Crystal record: In2AlGaO6 (Imm2)

In2AlGaO6 was modelled from InGaS3 (Cc; itself made from Ga2S3 by substitution) by replacing 50% of the Ga by Al in an ordered pattern, then replacing S by O.

Method
VASP relaxed the cell in PBEsol, with PBE PAW potentials (O, Al, Ga_d, In_d), a 520 eV cutoff, Gaussian smearing of 0.02 eV. That geometry also served for the hybrid PBE0@PBE (GPAW). A copy was also relaxed with the machine-learned potential MACE-MPA-0.

Computing times, on virtual CPUs of a shared server
Method | k-points | One run
PBEsol (VASP) | 6×6×5 | not given
mBJ (VASP) | 6×6×5 | not given
PBE0@PBE (GPAW) | 3×3×3 | 2.7 min on 4 CPUs
MACE-MPA-0 | n/a | under 1 s on 1 CPU
One run is the wall time to compute the 10-atom cell from scratch, at fixed geometry with those k-points, plus any analysis of its bands, orbitals and charges, which differs between methods.

An atom moved by 1.4 Å as the cell relaxed, so its bonds may not be those that it was built with.

Structure
data_In2AlGaO6
_symmetry_space_group_name_H-M 'Imm2'
_symmetry_Int_Tables_number 44
_cell_length_a 5.726
_cell_length_b 6.298
_cell_length_c 8.74
_cell_angle_alpha 90
_cell_angle_beta 90
_cell_angle_gamma 90
loop_
_atom_site_label
_atom_site_fract_x
_atom_site_fract_y
_atom_site_fract_z
O1 0 0.2427 0.3134
O2 0.259 0 0.0949
O3 0.2354 0 0.5901
Al1 0 0 0.2048
Ga1 0 0.5 0.2059
In1 0 0.2517 0.5572

Properties
Band gap (eV): PBEsol gives 2.16, PBE0@PBE gives 4.47
Formation energy (eV/atom): PBEsol gives −2.014, MACE-MPA-0 gives −2.118
Volume per atom (Å³): PBEsol gives 15.76, MACE-MPA-0 gives 16.33
Bulk modulus (GPa): MACE-MPA-0 gives 96
Harmonic-mean electron mass (m_e): PBEsol gives 0.311

In PBEsol the gap is nearly direct; the valence edge is mainly O p; the conduction edge is mainly In s and O s. mBJ in the program VASP disagrees on the harmonic-mean electron mass, giving 0.435 m_e.

Stability
At 0 K, MACE-MPA-0 finds no imaginary vibration in a supercell of 80 atoms.